VWHf2C4 (R-3m)

This crystal was built from NbWTi2C4 (R-3m; itself made from WTi3C4 by substitution) by replacing Nb by V, then replacing Ti by Hf.

The geometry is from r2SCAN (VASP, 520 eV cutoff) under symmetry constraints. Single-point runs followed with RPA@r2SCAN (VASP). Values from PBEsol (VASP) follow a separate relaxation.

Computing times, on virtual CPUs of a shared Intel Xeon server
Method | k-points | One run
r2SCAN (VASP) | 14×14×4 | not given
PBEsol (VASP) | 14×14×4 | not given
RPA@r2SCAN (VASP) | n/a | not given
PBEsol+DMFT (w2dynamics) | 12×12×12 | 11 min on 8 CPUs
One run is the wall time to compute the 8-atom cell from scratch, at fixed geometry with those k-points, plus any analysis of its bands, orbitals and charges, which differs between methods. The RPA's time for a cell covers about twenty starts of its program, on the primitive cell and several k-meshes, which count as one run. DMFT's k-points and times are for primitive cells, which can have fewer atoms, and one run covers its bands and all the iterations of its loop.

The formation energy's elemental references include diamond-cubic C. The RPA's numerical error is about 5 meV per atom in a crystal with a clear gap and 15 in one without, or at times three times that, so it doesn't resolve smaller differences. Optical values are for the mean permittivity over polarisations, from direct transitions, broadened by 0.1 eV or more, and lack excitons, local fields and phonons. They have a k-mesh of their own (20×20×6), which can leave them a few per cent off. Free electrons have Gaussian fillings of 0.2 eV here, and an assumed damping of 0.1 eV. In tests on known metals, the reflectance of orange or red light was typically 5 points off, but up to 30 in coloured ones such as copper and gold. In tests on known crystals, the index and extinction at 193 nm were typically 0.1 off, and at times 0.6.

The crystal is trigonal (R-3m). Its primitive cell in POSCAR format:
VWHf2C4
1.0
-3.1373 0 0
-1.5687 -2.717 0
1.5687 0.9057 10.2799
C Hf V W
4 2 1 1
Direct
0.8711 0.8711 0.6132
0.6265 0.6265 0.8795
0.3735 0.3735 0.1205
0.1289 0.1289 0.3868
0.7522 0.7522 0.2565
0.2478 0.2478 0.7435
0.5 0.5 0.5
0 0 0

Property | r2SCAN | PBEsol | RPA@r2SCAN
Formation energy (eV/atom) | −0.688 | −0.615 | −0.611
Volume per atom (Å³) | 10.95 | 10.76 | n/a
Reflectance at 589 nm (%) | 45.7 | 46.2 | n/a
Refractive index at 589 nm | 2.81 | 2.97 | n/a
Extinction coefficient at 193 nm | 2.09 | 2.15 | n/a

It has no band gap in r2SCAN, and the states at the Fermi level are mainly V d and W d. Dynamical mean-field theory (PBEsol+DMFT in w2dynamics; U = 4.9 eV and J = 0.64 eV on V d) describes the paramagnet at 600 K. Such results depend on U and J. The paramagnet is a Fermi liquid. It has a mass enhancement of 1.1 and no large unscreened d moment.

At 0 K, the machine-learned potential MACE-MPA-0 finds no imaginary vibration in a supercell of 32 atoms.